Relaxed structures: AlGaO3

In AlGaO3, every O atom was replaced by S or Se. Each began in the structure of AlGaO3, and the atoms and the lattice relaxed within its symmetry.

AlGaS3 (R32), relaxed in PBEsol (VASP):
{"group": "R32", "cell": {"a": 6.077, "c": 16.436}, "sites": [["Al", "6c", 0, 0, 0.1009], ["Ga", "6c", 0, 0, 0.3982], ["S", "9d", 0, 0.2983, 0], ["S", "9e", 0, 0.692, 0.5]]}

AlGaSe3 (R32), relaxed in PBEsol (VASP):
{"group": "R32", "cell": {"a": 6.442, "c": 17.396}, "sites": [["Al", "6c", 0, 0, 0.1009], ["Ga", "6c", 0, 0, 0.3986], ["Se", "9d", 0, 0.298, 0], ["Se", "9e", 0, 0.6933, 0.5]]}
